Computed properties of Lu3InS4 (Pm-3m)

Lu3InS4 was derived from ScS (Fm-3m) by replacing 75% of the Sc by Lu in an ordered pattern, then replacing Sc by In.

Method
We optimised the atoms and lattice with plane-wave PBE, keeping the symmetry. For comparison we relaxed it with the machine-learned potential SevenNet-0.

Computing times, on virtual CPUs of a shared Intel Xeon (Granite Rapids) server
Method | k-points | One run
PBE | 7×7×7 | 35 s on 1 CPU
SevenNet-0 | n/a | under 1 s on 1 CPU
One run is the wall time to compute the 8-atom cell from scratch, at fixed geometry with those k-points, plus any analysis of its bands, orbitals and charges, which differs between methods.

The density of states is a broadened average over interpolated bands, and can be 20% or more from the value at the Fermi level itself. The formation energy's elemental references include the S8 molecule.

Properties
Property | PBE | SevenNet-0
Formation energy (eV/atom) | −1.432 | −1.463
Volume per atom (Å³) | 20.89 | 20.47
Bulk modulus (GPa) | 81 | 79
Density of states at E_F (states/eV per atom) | 0.33 | n/a
Shear modulus (GPa) | 32 | 19
Debye temperature from elasticity (K) | 247 | 191
Highest phonon at Γ (cm⁻¹) | 244 | 227

It has no band gap in PBE, and the states at the Fermi level are mainly Lu d.

Stability
At 0 K, PBE finds no imaginary vibration at the zone centre, though SevenNet-0 finds it unstable, with imaginary vibration at the zone centre (down to 42i cm⁻¹).

Structure
The crystal is cubic (Pm-3m). Its primitive cell in extended XYZ format, in Å:
8
Lattice="5.5081 0 0 0 5.5081 0 0 0 5.5081" pbc="T T T"
S 0 0 0
S 2.754 2.754 0
S 2.754 0 2.754
S 0 2.754 2.754
Lu 2.754 2.754 2.754
Lu 0 0 2.754
Lu 0 2.754 0
In 2.754 0 0